Computed properties of ZrNi2Cu (P4/mmm)

This crystal was built from TiNi2Cu (P4/mmm) by replacing Ti by Zr.

We optimised the atoms and lattice with plane-wave r2SCAN in our DFT code, keeping the symmetry. For comparison we relaxed it with PBEsol (our DFT code).

Computing times, on virtual CPUs of a shared AMD EPYC server
Method | k-points | One run
r2SCAN (our DFT code) | 12×12×7 | 38 s on 1 CPU
PBEsol (our DFT code) | 12×12×7 | 17 s on 1 CPU
OFR2 (VASP) | 12×12×7 | not given
r2SCAN (our DFT code, second run) | 12×12×7 | 19 s on 1 CPU
HSE06 (our DFT code) | 10×10×6 | 25 s on 4 CPUs
One run is the wall time to compute the 4-atom cell from scratch, at fixed geometry with those k-points, plus any analysis of its bands, orbitals and charges, which differs between methods.

A machine-learned potential finds that this structure, once disturbed, distorts and gains at least 6 meV per atom. The properties listed below are for a state with no moment on Ni. The plasma energy is the unscreened one, from the bands' slopes on the Fermi surface, which was sampled on a fine grid of its own, and not on the k-mesh. It is not the plasmon's energy, which is shifted by transitions between bands. Among metals that have been measured, Drude fits to optical data mostly come within 10% of such values for simple and noble metals. They are up to about 40% lower for transition metals and their compounds, and lower still for strongly correlated ones. The mean over directions is a root mean square, and can be far from the value in any one direction: here the values in the basal plane and along c differ by a factor of up to 1.5. The product ρλ of resistivity and mean free path follows from the Fermi surface alone, which was sampled on a fine grid of its own, and not on the k-mesh. It assumes one mean free path λ for all electrons, and gives neither ρ nor λ by itself. The smaller it is, the less resistivity a thin film's or wire's surfaces add. As a guide to real films it is rough: among metals that have been measured, fits to resistivity against thickness match it for some, and are larger for most, at times tenfold. The mean over directions is a harmonic one, and can be far from the value in any one direction: here the values in the basal plane and along c differ by a factor of up to 2.5.

The crystal is tetragonal, P4/mmm (No. 123), with a = 3.192 Å, c = 5.335 Å. Its sites are Zr 1a (0, 0, 0); Ni 2h (1/2, 1/2, 0.272); Cu 1b (0, 0, 1/2).

Property | r2SCAN | PBEsol
Formation energy (eV/atom) | −0.219 | −0.253
Volume per atom (Å³) | 13.59 | 13.35
Drude plasma energy (mean over directions), in eV | 4.29 | 4.20
Resistivity times mean free path, ρλ (mean over directions), in 10⁻¹⁶ Ω m² | 15.4 | 14.9

It has no band gap in r2SCAN, and the states at the Fermi level are mainly Ni d and Zr d. It has none in HSE06 either.

At 0 K, PBEsol finds no imaginary vibration at the zone centre, though the machine-learned potential MACE-MPA-0 finds it unstable, with imaginary vibration in a supercell of 32 atoms (down to 41i cm⁻¹).